Trigonal Ta5MoN6 from first principles

Ta5MoN6 was built from MoN (P63/mmc) by replacing 83.3% of the Mo by Ta in an ordered pattern.

We optimised the atoms and lattice with plane-wave PBE in VASP, keeping the symmetry. For comparison we relaxed it with the machine-learned potential SevenNet-l3i5.

Computing times, on virtual CPUs of a shared server
Method | k-points | One run
PBE (VASP) | 8×8×6 | 4.1 min on 2 CPUs
SevenNet-l3i5 | n/a | under 1 s on 1 CPU
One run is the wall time to compute the 12-atom cell from scratch, at fixed geometry with those k-points, plus any analysis of its bands, orbitals and charges, which differs between methods.

The density of states is a broadened average over interpolated bands, and can be 20% or more from the value at the Fermi level itself.

The crystal is trigonal (P-31m). Its primitive cell in extended XYZ format, in Å:
12
Lattice="4.3677 2.5217 0 -4.3677 2.5217 0 0 0 5.8736" pbc="T T T"
N 1.448 0.845 1.473
N 2.912 3.353 1.473
N 0.008 3.367 1.473
N 0.008 1.677 4.401
N 1.448 4.198 4.401
N 2.912 1.69 4.401
Ta 0 0 0
Ta 1.456 2.522 0
Ta -1.456 2.522 0
Ta 0 0 2.937
Ta 1.456 2.522 2.937
Mo -1.456 2.522 2.937

At 0 K, SevenNet-l3i5 finds it unstable, with imaginary vibration at the zone centre (down to 94i cm⁻¹).

Property | PBE | SevenNet-l3i5
Formation energy (eV/atom) | −0.862 | −0.857
Volume per atom (Å³) | 10.78 | 10.85
Bulk modulus (GPa) | n/a | 350
Density of states within 0.4 eV of E_F (states/eV per atom) | 0.31 | n/a

It has no band gap in PBE, and the states at the Fermi level are mainly Ta d.